Computed properties of TaMoCo6 (P4/mmm)

This crystal was modelled from TaNbCo6 (P4/mmm; itself made from NbCo3 by substitution) by replacing Nb by Mo.

We optimised the atoms and lattice with plane-wave PBEsol in VASP, keeping the symmetry. We then ran LAK (VASP) on the result. For comparison we relaxed it with the machine-learned potential SevenNet-0.

Computing times, on virtual CPUs of a shared server
Method | k-points | One run
PBEsol (VASP) | 10×10×5 | 1.8 min on 2 CPUs
LAK (VASP) | 10×10×5 | 12 min on 2 CPUs
SevenNet-0 | n/a | under 1 s on 1 CPU
One run is the wall time to compute the 8-atom cell from scratch, at fixed geometry with those k-points, plus any analysis of its bands, orbitals and charges, which differs between methods.

The density of states is a broadened average over interpolated bands, and can be 20% or more from the value at the Fermi level itself. The properties listed below are for a state with no moment on Co. The k-mesh alone can make changes of about 3% in the density of states, so its trend here is hardly resolved.

The crystal is tetragonal (P4/mmm). Its primitive cell in POSCAR format:
TaMoCo6
1.0
3.5623 0 0
0 0 -3.5623
0 7.1284 0
Co Mo Ta
6 1 1
Direct
0.5 0 0.2433
0 0.5 0.2433
0.5 0.5 0
0.5 0 0.7567
0 0.5 0.7567
0.5 0.5 0.5
0 0 0
0 0 0.5

Property | PBEsol | SevenNet-0 | LAK
Formation energy (eV/atom) | −0.173 | −0.127 | n/a
Volume per atom (Å³) | 11.31 | 11.89 | n/a
Bulk modulus (GPa) | n/a | 241 | n/a
Density of states at E_F (states/eV per atom) | 0.96 | n/a | 0.78

It has no band gap in PBEsol, and the states at the Fermi level are mainly Co d.

At 0 K, SevenNet-0 finds no imaginary vibration in a supercell of 32 atoms.